Relaxed structures: GeSb2STe3

Sheets with different numbers of (0001) layers were taken from layered GeSb2STe3, stacked as in the bulk. Indices refer to the conventional cell of the ordered crystal (R3m). Each sheet stands free in vacuum, and its atoms and in-plane lattice relaxed.

GeSb2STe3 (R3m), relaxed in rev-vdW-DF2 (Quantum ESPRESSO):
{"group": "R3m", "cell": {"a": 4.195, "c": 39.79}, "sites": [["Ge", "3a", 0, 0, 0.4237], ["S", "3a", 0, 0, 0.7101], ["Sb", "3a", 0, 0, 0.0096], ["Sb", "3a", 0, 0, 0.5732], ["Te", "3a", 0, 0, 0.1273], ["Te", "3a", 0, 0, 0.2938], ["Te", "3a", 0, 0, 0.8624]]}

GeSb2STe3 (R3m), relaxed in vdW-DF-cx (VASP):
{"group": "R3m", "cell": {"a": 4.163, "c": 39.307}, "sites": [["Ge", "3a", 0, 0, 0.4229], ["S", "3a", 0, 0, 0.711], ["Sb", "3a", 0, 0, 0.0101], ["Sb", "3a", 0, 0, 0.5731], ["Te", "3a", 0, 0, 0.1274], ["Te", "3a", 0, 0, 0.294], ["Te", "3a", 0, 0, 0.8616]]}

GeSb2STe3 (R3m), relaxed in LDA (CP2K):
{"group": "R3m", "cell": {"a": 4.135, "c": 38.934}, "sites": [["Ge", "3a", 0, 0, 0.4226], ["S", "3a", 0, 0, 0.7118], ["Sb", "3a", 0, 0, 0.0103], ["Sb", "3a", 0, 0, 0.573], ["Te", "3a", 0, 0, 0.1266], ["Te", "3a", 0, 0, 0.2942], ["Te", "3a", 0, 0, 0.8616]]}

A sheet of GeSb2STe3 (R3m), 1 layer, relaxed in vdW-DF-cx (VASP):
7
Lattice="4.1261 0 0 -2.0631 3.5733 0 0 0 23.5431" pbc="T T F"
Te 0 0 6.513
Sb 2.063 1.191 8.296
Te 0 2.382 10.362
Sb 0 0 12.384
S 2.063 1.191 13.704
Ge 0 2.382 15.549
Te 0 0 17.021

A sheet of GeSb2STe3 (R3m), 1 layer, relaxed in LDA (CP2K):
7
Lattice="4.0937 0 0 -2.0469 3.5452 0 0 0 23.5431" pbc="T T F"
Te 0 0 6.564
Sb 2.047 1.182 8.331
Te 0 2.364 10.382
Sb 0 0 12.388
S 2.047 1.182 13.719
Ge 0 2.364 15.501
Te 0 0 16.944
